Computed properties of LaPrRh6B4 (P6/mmm)

This crystal was built from PrRh3B2 (P6/mmm) by replacing 50% of the Pr by La in an ordered pattern.

Method
The geometry is from PBEsol (VASP, 520 eV cutoff) under symmetry constraints. Single-point runs followed with r2SCAN+SOC (VASP).

Computing times, on virtual CPUs of a shared Intel Xeon server
Method | k-points | One run
PBEsol (VASP) | 7×7×5 | 3.2 min on 12 CPUs
r2SCAN+SOC (VASP) | 7×7×5 | 40 min on 16 CPUs
One run is the wall time to compute the 12-atom cell from scratch, at fixed geometry with those k-points, plus any analysis of its bands, orbitals and charges, which differs between methods.

PBEsol: Without U the 4f levels lie too near the Fermi level. r2SCAN+SOC: Without U the 4f levels lie too near the Fermi level; the spins' axis needn't be the easy one; such a functional's orbital moments tend to be too small, by 30 to 50% in metallic Fe and Co and several times over in CoO; the orbital moments and any gap depend on which of an open shell's states the run finds, which needn't be the lowest. The density of states is a broadened average over interpolated bands, and can be 20% or more from the value at the Fermi level itself. The spins were started parallel, and another order may lie lower.

Structure
The crystal is hexagonal (P6/mmm). Its primitive cell in extended XYZ format, in Å:
12
Lattice="5.427 0 0 -2.7135 4.7 0 0 0 6.2026" pbc="T T T"
B 0 3.133 0
B 0 3.133 3.101
B 2.714 1.567 0
B 2.714 1.567 3.101
Rh 2.714 0 1.567
Rh 2.714 0 4.635
Rh 1.357 2.35 1.567
Rh 1.357 2.35 4.635
Rh -1.357 2.35 1.567
Rh -1.357 2.35 4.635
La 0 0 0
Pr 0 0 3.101

Properties
Property | PBEsol | r2SCAN+SOC
Formation energy (eV/atom) | −0.703 | n/a
Spin moment per atom (μB) | 0.16 | 0.17
Volume per atom (Å³) | 13.18 | n/a
Density of states within 0.4 eV of E_F (states/eV per atom) | 0.97 | 0.51

It has no band gap in PBEsol, and the states at the Fermi level are mainly Pr f and Rh d.

Stability
At 0 K, the machine-learned potential SevenNet-l3i5 finds it unstable, with imaginary vibration at the zone centre (down to 50i cm⁻¹). Its PBEsol energy of mixing from PrRh3B2 and LaRh3B2 in the P6/mmm structure is +6 meV/atom.